Relaxed structures: InGa2AlP4

In InGa2AlP4, a fraction x of the In atoms was replaced by Sb. Every composition used one cell of 24 atoms with 3 of these sites, and the atoms and the lattice relaxed.

InGa2AlP4 (C2), relaxed in r2SCAN (VASP):
{"group": "C2", "cell": {"a": 7.869, "b": 11.172, "c": 3.932, "beta": 90.02}, "sites": [["Al", "2b", 0, 0.5002, 0.5], ["Ga", "4c", 0.2499, 0.2502, 0.9999], ["In", "2b", 0, 0.999, 0.5], ["P", "2a", 0, 0.1356, 0], ["P", "2a", 0, 0.625, 0], ["P", "4c", 0.2391, 0.3699, 0.4999]]}

InGa2AlP4 (C2), relaxed in PBEsol (VASP):
{"group": "C2", "cell": {"a": 7.847, "b": 11.149, "c": 3.923, "beta": 90.02}, "sites": [["Al", "2b", 0, 0.5005, 0.5], ["Ga", "4c", 0.2499, 0.7501, 0], ["In", "2b", 0, 0.9989, 0.5], ["P", "2a", 0, 0.1356, 0], ["P", "2a", 0, 0.6255, 0], ["P", "4c", 0.2394, 0.3696, 0.4999]]}

In2SbGa6Al3P12 (C2), relaxed in PBEsol (VASP):
{"group": "C2", "cell": {"a": 11.251, "b": 10.921, "c": 9.0, "beta": 110.55}, "sites": [["Al", "2a", 0, 0.6602, 0], ["Al", "4c", 0.176, 0.1595, 0.6578], ["Ga", "4c", 0.079, 0.4132, 0.3378], ["Ga", "4c", 0.081, 0.9179, 0.3308], ["Ga", "4c", 0.2445, 0.9185, 0.0018], ["In", "4c", 0.1652, 0.6728, 0.6722], ["P", "2b", 0, 0.0376, 0.5], ["P", "2b", 0, 0.5324, 0.5], ["P", "4c", 0.0771, 0.7936, 0.8453], ["P", "4c", 0.1049, 0.2993, 0.8027], ["P", "4c", 0.1591, 0.0367, 0.1616], ["P", "4c", 0.1635, 0.53, 0.1666], ["P", "4c", 0.2497, 0.7949, 0.4962], ["Sb", "2a", 0, 0.197, 0]]}

InSb2Ga6Al3P12 (C2), relaxed in PBEsol (VASP):
{"group": "C2", "cell": {"a": 10.845, "b": 11.326, "c": 8.916, "beta": 108.62}, "sites": [["Al", "2b", 0, 0.0083, 0.5], ["Al", "4c", 0.1669, 0.4952, 0.1673], ["Ga", "4c", 0.0825, 0.7331, 0.8175], ["Ga", "4c", 0.0897, 0.2553, 0.8325], ["Ga", "4c", 0.2423, 0.7611, 0.4872], ["In", "2b", 0, 0.4914, 0.5], ["P", "2a", 0, 0.3715, 0], ["P", "2a", 0, 0.8178, 0], ["P", "4c", 0.0806, 0.1505, 0.358], ["P", "4c", 0.0923, 0.6206, 0.3354], ["P", "4c", 0.1609, 0.8748, 0.665], ["P", "4c", 0.1859, 0.3785, 0.6867], ["P", "4c", 0.2463, 0.626, 0.0089], ["Sb", "4c", 0.1235, 0.0104, 0.138]]}

SbGa2AlP4 (C2), relaxed in r2SCAN (VASP):
{"group": "C2", "cell": {"a": 8.888, "b": 9.95, "c": 3.868, "beta": 90.02}, "sites": [["Al", "2b", 0, 0.4726, 0.5], ["Ga", "4c", 0.2266, 0.7512, 0.0001], ["P", "2a", 0, 0.3359, 0], ["P", "2a", 0, 0.8899, 0], ["P", "4c", 0.2045, 0.6184, 0.4999], ["Sb", "2b", 0, 0.0624, 0.5]]}

SbGa2AlP4 (C2), relaxed in PBEsol (VASP):
{"group": "C2", "cell": {"a": 8.857, "b": 9.782, "c": 3.869, "beta": 90.03}, "sites": [["Al", "2b", 0, 0.4666, 0.5], ["Ga", "4c", 0.2231, 0.7531, 0.9988], ["P", "2a", 0, 0.3269, 0], ["P", "2a", 0, 0.8947, 0], ["P", "4c", 0.2036, 0.6178, 0.4986], ["Sb", "2b", 0, 0.07, 0.5]]}
